Relaxed structures: TaSe2

A uniaxial stress strained TaSe2 along [1-100]. Positive strain is tensile. The atoms and the rest of the lattice relaxed, so that the only stress is the imposed one.

TaSe2 (P63/mmc), relaxed in HSE06+D3(BJ):
{"group": "P6_3/mmc", "cell": {"a": 3.391, "c": 12.461}, "sites": [["Se", "4f", "1/3", "2/3", 0.6165], ["Ta", "2c", "1/3", "2/3", 0.25]]}

TaSe2 (P63/mmc), -2.4% uniaxial strain along [1-100], relaxed in r2SCAN+D3(BJ):
{"group": "Cmcm", "cell": {"a": 3.479, "b": 5.828, "c": 13.0}, "sites": [["Se", "8f", 0, 0.3295, 0.6217], ["Ta", "4c", 0, 0.335, 0.25]]}

TaSe2 (P63/mmc), -2.4% uniaxial strain along [1-100], relaxed in rVV10:
{"group": "Cmcm", "cell": {"a": 3.529, "b": 5.91, "c": 13.108}, "sites": [["Se", "8f", 0, 0.3291, 0.6202], ["Ta", "4c", 0, 0.3353, 0.25]]}

TaSe2 (P63/mmc), -2.4% uniaxial strain along [1-100], relaxed in HSE06+D3(BJ):
{"group": "Cmcm", "cell": {"a": 3.423, "b": 5.733, "c": 12.48}, "sites": [["Se", "8f", 0, 0.3264, 0.6161], ["Ta", "4c", 0, 0.3388, 0.25]]}

TaSe2 (P63/mmc), -1.2% uniaxial strain along [1-100], relaxed in r2SCAN+D3(BJ):
{"group": "Cmcm", "cell": {"a": 3.462, "b": 5.899, "c": 12.987}, "sites": [["Se", "8f", 0, 0.3318, 0.6219], ["Ta", "4c", 0, 0.3338, 0.25]]}

TaSe2 (P63/mmc), -1.2% uniaxial strain along [1-100], relaxed in rVV10:
{"group": "Cmcm", "cell": {"a": 3.511, "b": 5.982, "c": 13.09}, "sites": [["Se", "8f", 0, 0.3312, 0.6203], ["Ta", "4c", 0, 0.3344, 0.25]]}

TaSe2 (P63/mmc), -1.2% uniaxial strain along [1-100], relaxed in HSE06+D3(BJ):
{"group": "Cmcm", "cell": {"a": 3.407, "b": 5.804, "c": 12.47}, "sites": [["Se", "8f", 0, 0.3297, 0.6163], ["Ta", "4c", 0, 0.3363, 0.25]]}

TaSe2 (P63/mmc), +1.2% uniaxial strain along [1-100], relaxed in r2SCAN+D3(BJ):
{"group": "Cmcm", "cell": {"a": 3.434, "b": 6.043, "c": 12.96}, "sites": [["Se", "8f", 0, 0.3357, 0.6223], ["Ta", "4c", 0, 0.332, 0.25]]}

TaSe2 (P63/mmc), +1.2% uniaxial strain along [1-100], relaxed in rVV10:
{"group": "Cmcm", "cell": {"a": 3.482, "b": 6.128, "c": 13.052}, "sites": [["Se", "8f", 0, 0.3356, 0.6206], ["Ta", "4c", 0, 0.3321, 0.25]]}

TaSe2 (P63/mmc), +1.2% uniaxial strain along [1-100], relaxed in HSE06+D3(BJ):
{"group": "Cmcm", "cell": {"a": 3.378, "b": 5.945, "c": 12.452}, "sites": [["Se", "8f", 0, 0.3361, 0.6168], ["Ta", "4c", 0, 0.3313, 0.25]]}

TaSe2 (P63/mmc), +2.4% uniaxial strain along [1-100], relaxed in r2SCAN+D3(BJ):
{"group": "Cmcm", "cell": {"a": 3.422, "b": 6.114, "c": 12.945}, "sites": [["Se", "8f", 0, 0.3379, 0.6225], ["Ta", "4c", 0, 0.3306, 0.25]]}

TaSe2 (P63/mmc), +2.4% uniaxial strain along [1-100], relaxed in rVV10:
{"group": "Cmcm", "cell": {"a": 3.47, "b": 6.2, "c": 13.031}, "sites": [["Se", "8f", 0, 0.3378, 0.6208], ["Ta", "4c", 0, 0.3308, 0.25]]}

TaSe2 (P63/mmc), +2.4% uniaxial strain along [1-100], relaxed in HSE06+D3(BJ):
{"group": "Cmcm", "cell": {"a": 3.367, "b": 6.015, "c": 12.438}, "sites": [["Se", "8f", 0, 0.3382, 0.617], ["Ta", "4c", 0, 0.3301, 0.25]]}

TaSe2 (P63/mmc), +2.4% uniaxial strain along [1-100], other dimensions held, relaxed in r2SCAN+D3(BJ):
{"group": "Cmcm", "cell": {"a": 3.447, "b": 6.114, "c": 12.974}, "sites": [["Se", "8f", 0, 0.337, 0.623], ["Ta", "4c", 0, 0.331, 0.25]]}

TaSe2 (P63/mmc), +2.4% uniaxial strain along [1-100], other dimensions held, relaxed in rVV10:
{"group": "Cmcm", "cell": {"a": 3.496, "b": 6.2, "c": 13.069}, "sites": [["Se", "8f", 0, 0.3362, 0.6214], ["Ta", "4c", 0, 0.3319, 0.25]]}

TaSe2 (P63/mmc), +2.4% uniaxial strain along [1-100], other dimensions held, relaxed in HSE06+D3(BJ):
{"group": "Cmcm", "cell": {"a": 3.392, "b": 6.015, "c": 12.464}, "sites": [["Se", "8f", 0, 0.3371, 0.6176], ["Ta", "4c", 0, 0.3308, 0.25]]}
